Crystal record: Al2Sn2O7 (C2/m)

Al2Sn2O7 was derived from Al2Hf2O7 (C2/m; itself made from Y2Hf2O7 by substitution) by replacing Hf by Sn.

We optimised the atoms and lattice with plane-wave r2SCAN in VASP, keeping the symmetry. We then ran the hybrid HSE06@PBE (GPAW) on the result. For comparison we relaxed it with PBEsol (VASP) and the machine-learned potential MACE-MPA-0.

Computing times, on virtual CPUs of a shared Intel Xeon server
Method | k-points | One run
r2SCAN (VASP) | 6×6×6 | not given
r2SCAN (GPAW) | 6×6×6 | 7.5 min on 8 CPUs
PBEsol (VASP) | 6×6×6 | not given
mBJ (VASP) | 6×6×6 | not given
HSE06@PBE (GPAW) | 3×3×3 | 2.1 min on 4 CPUs
MACE-MPA-0 | n/a | under 1 s on 1 CPU
One run is the wall time to compute the 11-atom cell from scratch, at fixed geometry with those k-points, plus any analysis of its bands, orbitals and charges, which differs between methods.

The cell's proportions changed by 32% as it relaxed. A machine-learned potential finds that this structure, once disturbed, distorts and gains at least 213 meV per atom.

The crystal is monoclinic (C2/m). Its primitive cell in POSCAR format:
Al2Sn2O7
1.0
3.5297 -4.0081 -0.3704
3.5297 4.0081 -0.3704
-1.5258 0 5.1364
O Al Sn
7 2 2
Direct
0.5853 0.9993 0.7914
0.9993 0.5853 0.7914
0.5207 0.5207 0.2383
0 0 0.5
0.4793 0.4793 0.7617
0.0007 0.4147 0.2086
0.4147 0.0007 0.2086
0.3219 0.6781 0
0.6781 0.3219 0
0.7669 0.7669 0.5946
0.2331 0.2331 0.4054

Al has 4 O at 1.73 to 1.88 Å; Sn has 4 O at 1.91 to 2.03 Å.

At 0 K, MACE-MPA-0 finds it unstable, with imaginary vibration at the zone centre (down to 169i cm⁻¹).

Band gap (eV): r2SCAN gives 2.39, HSE06@PBE gives 3.47, PBEsol gives 1.74
Formation energy (eV/atom): r2SCAN gives −2.218, PBEsol gives −2.060, MACE-MPA-0 gives −2.144
Volume per atom (Å³): r2SCAN gives 12.80, PBEsol gives 12.63, MACE-MPA-0 gives 13.14
Harmonic-mean electron mass (m_e): r2SCAN gives 0.331, PBEsol gives 0.280

In r2SCAN the gap is direct; the valence edge is mainly O p; the conduction edge is mainly Sn s and O s.